Relaxed structures: Al2O3

In Al2O3, one Al atom in 16 (4-fold site) was replaced by Fe, Ni or As. All runs used one cell of 40 atoms, in which the atoms and the lattice relaxed.

Fe substituting for Al (4-fold site) in Al2O3 (C2/m), 1 in 16, spin-polarized, relaxed in HSE06:
40
Lattice="4.5575 1.458 5.4531 -5.9204 4.3738 0.0195 -1.3635 -5.8323 5.4729" pbc="T T T"
Al -2.135 1.47 1.005
Fe 0.678 0 1.62
O -2.414 0.005 2.147
O -2.452 2.931 2.145
O -4.859 1.457 3.347
O 1.08 0.001 3.413
Al -2.023 -2.924 3.858
Al -2.016 0.004 3.857
Al -2.038 2.921 3.858
O -1.089 -1.461 4.146
O -1.089 1.468 4.145
O -1.092 4.377 4.143
Al 0.752 -1.476 4.493
Al -5.151 -0.008 4.468
Al 0.752 1.475 4.495
O -3.322 -2.924 5.101
O -3.311 0.012 5.103
O 2.594 1.465 5.1
O -3.334 2.904 5.114
O 0.601 -2.92 5.836
O -5.261 -1.456 5.776
O 0.597 2.916 5.84
O 0.597 0.001 5.859
Al -3.47 -1.459 6.466
Al 2.414 -0.009 6.467
Al -3.48 1.454 6.478
O -1.675 -4.302 6.791
O -1.634 -1.454 6.797
O -1.638 1.449 6.799
O -1.68 4.305 6.787
Al -0.684 -2.896 7.093
Al -0.706 0 7.084
Al -0.696 2.895 7.091
O 2.116 -1.473 7.605
O -3.796 -0.007 7.613
O -0.299 -2.917 8.804
O -0.283 0 8.776
Al -3.401 -0.001 9.33
O 3.472 -2.925 9.594
Al -0.597 -1.448 9.918

Fe substituting for Al (4-fold site) in Al2O3 (C2/m), 1 in 16, spin-polarized, relaxed in PBEsol:
40
Lattice="4.5697 1.4619 5.4696 -5.9326 4.3853 0.0165 -1.3635 -5.8478 5.4866" pbc="T T T"
Al -2.145 1.471 1.005
Fe 0.68 -0.001 1.625
O -2.444 0.005 2.148
O -2.463 2.934 2.148
O 1.101 0 3.416
O -4.852 1.462 3.357
Al -2.029 -2.93 3.865
Al -2.024 0.003 3.861
Al -2.043 2.928 3.865
O -1.086 -1.464 4.15
O -1.086 1.469 4.149
O -1.089 4.386 4.155
Al 0.756 -1.48 4.504
Al -5.158 -0.007 4.48
Al 0.755 1.478 4.503
O -3.325 -2.933 5.119
O -3.313 0.012 5.123
O 2.599 1.467 5.12
O -3.337 2.914 5.132
O 0.607 -2.93 5.845
O -5.272 -1.46 5.789
O 0.599 2.927 5.846
O 0.596 0 5.862
Al -3.476 -1.463 6.487
Al 2.416 -0.005 6.482
Al -3.481 1.458 6.494
O -1.679 -4.324 6.809
O -1.634 -1.464 6.816
O -1.636 1.46 6.818
O -1.685 4.326 6.807
Al -0.674 -2.913 7.113
Al -0.704 -0.001 7.104
Al -0.685 2.913 7.113
O 2.11 -1.474 7.623
O -3.801 -0.005 7.633
O -0.281 -2.926 8.829
O -0.268 0 8.803
Al -3.403 -0.001 9.357
O 3.487 -2.93 9.623
Al -0.594 -1.453 9.946

Fe substituting for Al (4-fold site) in Al2O3 (C2/m), 1 in 16, spin-polarized, relaxed in r2SCAN:
40
Lattice="4.5638 1.4584 5.4595 -5.9258 4.3747 0.0172 -1.3626 -5.8336 5.4771" pbc="T T T"
Al -2.14 1.47 1.006
Fe 0.68 0 1.62
O -2.423 0.006 2.149
O -2.456 2.931 2.148
O -4.858 1.457 3.347
O 1.088 0.001 3.415
Al -2.024 -2.924 3.861
Al -2.017 0.003 3.859
Al -2.039 2.922 3.861
O -1.086 -1.462 4.147
O -1.086 1.468 4.145
O -1.09 4.377 4.147
Al 0.756 -1.477 4.496
Al -5.153 -0.008 4.469
Al 0.755 1.476 4.497
O -3.322 -2.926 5.105
O -3.31 0.013 5.108
O 2.597 1.465 5.107
O -3.334 2.905 5.119
O 0.604 -2.922 5.84
O -5.263 -1.456 5.777
O 0.599 2.918 5.843
O 0.598 0.001 5.862
Al -3.472 -1.459 6.473
Al 2.415 -0.007 6.474
Al -3.48 1.454 6.483
O -1.679 -4.304 6.796
O -1.634 -1.456 6.803
O -1.638 1.452 6.805
O -1.684 4.306 6.793
Al -0.679 -2.9 7.099
Al -0.704 -0.001 7.089
Al -0.691 2.899 7.097
O 2.116 -1.472 7.614
O -3.796 -0.006 7.621
O -0.291 -2.918 8.81
O -0.276 0 8.782
Al -3.4 -0.001 9.34
O 3.481 -2.925 9.605
Al -0.593 -1.449 9.925

Ni substituting for Al (4-fold site) in Al2O3 (C2/m), 1 in 16, spin-polarized, relaxed in HSE06:
40
Lattice="4.5567 1.4553 5.4442 -5.9165 4.3656 0.017 -1.3602 -5.8212 5.4615" pbc="T T T"
Al -2.129 1.456 1.004
Ni 0.711 -0.001 1.627
O -2.439 0.004 2.142
O -2.442 2.919 2.139
O -4.852 1.457 3.339
O 1.08 0 3.383
Al -2.023 -2.915 3.848
Al -2.018 0.002 3.844
Al -2.034 2.914 3.849
O -1.087 -1.457 4.136
O -1.088 1.461 4.134
O -1.089 4.365 4.135
Al 0.75 -1.476 4.482
Al -5.151 -0.004 4.462
Al 0.748 1.476 4.48
O -3.318 -2.917 5.093
O -3.31 0.008 5.095
O 2.587 1.459 5.085
O -3.328 2.904 5.101
O 0.604 -2.916 5.825
O -5.269 -1.454 5.78
O 0.597 -0.001 5.831
O 0.597 2.915 5.824
Al -3.464 -1.457 6.458
Al 2.422 0.003 6.452
Al -3.472 1.452 6.464
O -1.666 -4.33 6.78
O -1.627 -1.458 6.784
O -1.63 1.455 6.785
O -1.669 4.332 6.778
Al -0.685 -2.91 7.076
Al -0.7 0 7.069
Al -0.693 2.909 7.076
O 2.121 -1.462 7.586
O -3.784 -0.005 7.601
O -0.293 -2.912 8.784
O -0.284 -0.001 8.767
Al -3.389 0 9.318
O 3.472 -2.914 9.578
Al -0.598 -1.451 9.905

Ni substituting for Al (4-fold site) in Al2O3 (C2/m), 1 in 16, spin-polarized, relaxed in PBEsol:
40
Lattice="4.5642 1.459 5.4632 -5.9268 4.3767 0.0175 -1.3631 -5.8364 5.4812" pbc="T T T"
Al -2.138 1.455 1.007
Ni 0.745 -0.002 1.643
O -2.474 0.004 2.148
O -2.458 2.924 2.143
O 1.091 -0.001 3.407
O -4.847 1.463 3.355
Al -2.032 -2.923 3.859
Al -2.027 0.001 3.851
Al -2.044 2.921 3.86
O -1.083 -4.378 4.148
O -1.088 -1.461 4.146
O -1.09 1.465 4.143
O -1.09 4.374 4.149
Al 0.748 -1.483 4.502
Al -5.158 -0.004 4.478
Al 0.745 1.483 4.497
O -3.322 -2.927 5.118
O -3.311 0.009 5.12
O 2.587 1.462 5.109
O -3.334 2.913 5.127
O 0.605 -2.927 5.84
O -5.274 -1.457 5.783
O 0.593 -0.002 5.844
O 0.595 2.926 5.836
Al -3.47 -1.461 6.481
Al 2.42 0.009 6.474
Al -3.476 1.456 6.488
O -1.678 -4.355 6.806
O -1.629 -1.47 6.809
O -1.632 1.467 6.811
O -1.681 4.356 6.805
Al -0.681 -2.932 7.103
Al -0.702 -0.001 7.096
Al -0.688 2.931 7.105
O 2.113 -1.464 7.609
O -3.796 -0.005 7.629
O -0.281 -2.922 8.817
O -0.271 -0.002 8.798
Al -3.398 0 9.355
Al -0.6 -1.456 9.939

Ni substituting for Al (4-fold site) in Al2O3 (C2/m), 1 in 16, spin-polarized, relaxed in r2SCAN:
40
Lattice="4.5602 1.4557 5.4517 -5.9204 4.3666 0.0165 -1.3607 -5.8227 5.4686" pbc="T T T"
Al -2.134 1.455 1.006
Ni 0.726 -0.001 1.632
O -2.449 0.004 2.146
O -2.45 2.92 2.142
O -4.851 1.458 3.342
O 1.083 0 3.396
Al -2.019 0.002 3.847
Al -2.026 -2.916 3.853
Al -2.038 2.914 3.854
O -1.086 -1.458 4.139
O -1.087 1.462 4.137
O -1.089 4.365 4.14
Al 0.75 -1.479 4.489
Al -5.152 -0.004 4.466
Al 0.748 1.479 4.486
O -3.318 -2.919 5.1
O -3.308 0.009 5.102
O 2.588 1.46 5.094
O -3.329 2.905 5.109
O 0.605 -2.919 5.831
O -5.267 -1.454 5.775
O 0.596 -0.001 5.838
O 0.597 2.917 5.83
Al -3.466 -1.457 6.467
Al 2.421 0.005 6.462
Al -3.473 1.452 6.474
O -1.673 -4.332 6.79
O -1.628 -1.461 6.793
O -1.631 1.458 6.795
O -1.676 4.334 6.788
Al -0.682 -2.915 7.085
Al -0.7 0 7.077
Al -0.69 2.914 7.086
O 2.119 -1.462 7.597
O -3.789 -0.006 7.613
O -0.288 -2.913 8.794
O -0.279 -0.001 8.775
Al -3.392 0 9.333
O 3.478 -2.914 9.59
Al -0.597 -1.452 9.916

As substituting for Al (4-fold site) in Al2O3 (C2/m), 1 in 16, relaxed in HSE06:
40
Lattice="4.4772 1.4583 5.4714 -5.9199 4.3644 0.1084 -1.447 -5.8216 5.5775" pbc="T T T"
Al -2.137 1.447 1.039
O -0.257 1.39 1.404
O -6.202 2.968 1.514
As 0.854 -0.01 1.823
O -2.428 0.02 2.211
O -2.445 2.914 2.183
O -4.932 1.485 3.489
O 0.691 0.008 3.605
Al -2.1 -2.949 3.929
Al -2.074 0.016 3.94
Al -2.149 2.94 3.938
O -1.166 4.369 4.218
O -1.223 -1.486 4.276
O -1.217 1.513 4.271
Al -5.178 -0.052 4.531
Al 0.604 -1.503 4.645
Al 0.603 1.52 4.635
O 2.497 1.442 5.13
O -3.348 -3.024 5.221
O -3.349 0.074 5.217
O -3.433 2.962 5.239
O -5.209 -1.464 5.685
O 0.508 -2.901 5.942
O 0.499 2.911 5.941
O 0.491 0.012 5.982
Al 2.31 0.019 6.537
Al -3.573 -1.464 6.567
Al -3.563 1.454 6.616
O -1.74 -1.487 6.909
O -1.729 1.488 6.926
Al -0.773 -2.922 7.217
Al -0.836 -0.002 7.155
Al -0.775 2.927 7.225
O 2.063 -1.46 7.664
O -3.887 -0.014 7.771
O -0.347 -0.013 8.808
O -0.458 -2.933 8.952
Al -3.555 0.001 9.529
O 3.342 -2.932 9.672
Al -0.722 -1.419 10.009

As substituting for Al (4-fold site) in Al2O3 (C2/m), 1 in 16, relaxed in PBEsol:
40
Lattice="4.4748 1.463 5.4979 -5.9125 4.3816 0.1047 -1.4411 -5.8443 5.6013" pbc="T T T"
Al -2.133 1.453 1.043
O -6.198 2.966 1.509
As 0.884 -0.008 1.809
O -2.442 0.022 2.216
O -2.47 2.93 2.187
O -4.903 1.491 3.505
O 0.743 0.007 3.629
Al -2.108 -2.956 3.94
Al -2.155 2.948 3.949
Al -2.077 0.014 3.951
O -1.166 4.385 4.225
O -1.215 -1.491 4.284
O -1.211 1.515 4.278
Al -5.176 -0.042 4.555
Al 0.612 -1.506 4.662
Al 0.611 1.52 4.653
O 2.502 1.452 5.167
O -3.345 -3.018 5.256
O -3.341 0.061 5.251
O -3.42 2.963 5.274
O -5.228 -1.467 5.718
O 0.509 -2.925 5.951
O 0.493 0.011 6.005
O 0.499 2.929 5.951
Al -3.558 -1.47 6.585
Al 2.314 0.018 6.568
Al -3.554 1.459 6.642
O -1.729 -1.493 6.949
O -1.705 -4.433 7.005
O -1.721 1.489 6.964
Al -0.819 -0.003 7.202
Al -0.755 -2.934 7.253
Al -0.761 2.937 7.26
O 2.042 -1.469 7.696
O -3.902 -0.019 7.797
O -0.324 -0.013 8.864
O -0.428 -2.945 8.995
Al -3.557 0 9.563
O 3.338 -2.942 9.707
Al -0.723 -1.433 10.059

As substituting for Al (4-fold site) in Al2O3 (C2/m), 1 in 16, relaxed in r2SCAN:
40
Lattice="4.4822 1.4587 5.4789 -5.9235 4.3665 0.1059 -1.446 -5.8251 5.5835" pbc="T T T"
Al -2.14 1.448 1.04
O -6.215 2.96 1.511
As 0.856 -0.011 1.818
O -2.434 0.02 2.214
O -2.45 2.917 2.186
O -4.93 1.485 3.49
O 0.711 0.007 3.611
Al -2.102 -2.95 3.933
Al -2.077 0.015 3.944
Al -2.151 2.941 3.942
O -1.164 4.371 4.221
O -1.219 -1.486 4.276
O -1.213 1.512 4.272
Al -5.181 -0.05 4.536
Al 0.609 -1.504 4.648
Al 0.607 1.52 4.638
O 2.502 1.445 5.14
O -3.349 -3.022 5.227
O -3.348 0.072 5.224
O -3.432 2.959 5.246
O -5.212 -1.464 5.691
O 0.51 -2.907 5.945
O 0.501 2.914 5.944
O 0.492 0.011 5.989
Al 2.311 0.018 6.547
Al -3.57 -1.465 6.572
Al -3.563 1.454 6.623
O -1.738 -1.488 6.917
O -1.729 1.487 6.935
O -1.71 -4.427 6.986
Al -0.767 -2.924 7.224
Al -0.831 -0.002 7.165
Al -0.771 2.927 7.232
O 2.06 -1.462 7.676
O -3.891 -0.016 7.779
O -0.342 -0.013 8.819
O -0.451 -2.935 8.961
Al -3.556 0 9.539
O 3.348 -2.934 9.684
Al -0.72 -1.421 10.021
